Relaxed structures: MgZnO2

In strained MgZnO2, one O atom in 14 was replaced by N or Cl. All runs used one cell of 28 atoms, in which the atoms and the lattice normal to the strained plane relaxed.

N substituting for O in MgZnO2 (R-3m), under +2.4% of biaxial strain in the (0001) plane ({111} on the underlying cubic axes), 1 in 14, spin-polarized, relaxed in PBEsol (VASP):
{"group": "R3", "cell": {"a": 8.147, "c": 14.373}, "sites": [["Mg", "3a", 0, 0, 0.1431], ["Mg", "9b", 0.0462, 0.8088, 0.8096], ["Mg", "9b", 0.1399, 0.4245, 0.1422], ["N", "3a", 0, 0, 0.3892], ["O", "3a", 0, 0, 0.8911], ["O", "9b", 0.0445, 0.8103, 0.0616], ["O", "9b", 0.0446, 0.8078, 0.5573], ["O", "9b", 0.1419, 0.4268, 0.8903], ["O", "9b", 0.1427, 0.4322, 0.3952], ["Zn", "3a", 0, 0, 0.6427], ["Zn", "9b", 0.0472, 0.8118, 0.312], ["Zn", "9b", 0.1435, 0.4291, 0.6432]]}

Cl substituting for O in MgZnO2 (R-3m), under +2.4% of biaxial strain in the (0001) plane ({111} on the underlying cubic axes), 1 in 14, relaxed in PBEsol (VASP):
{"group": "R3", "cell": {"a": 8.147, "c": 14.965}, "sites": [["Cl", "3a", 0, 0, 0.3862], ["Mg", "3a", 0, 0, 0.1473], ["Mg", "9b", 0.0426, 0.8087, 0.8082], ["Mg", "9b", 0.122, 0.4056, 0.1505], ["O", "3a", 0, 0, 0.8907], ["O", "9b", 0.0472, 0.8105, 0.0649], ["O", "9b", 0.0505, 0.8163, 0.5523], ["O", "9b", 0.142, 0.4291, 0.3943], ["O", "9b", 0.151, 0.424, 0.8912], ["Zn", "3a", 0, 0, 0.6421], ["Zn", "9b", 0.0461, 0.773, 0.3045], ["Zn", "9b", 0.1372, 0.4369, 0.6453]]}
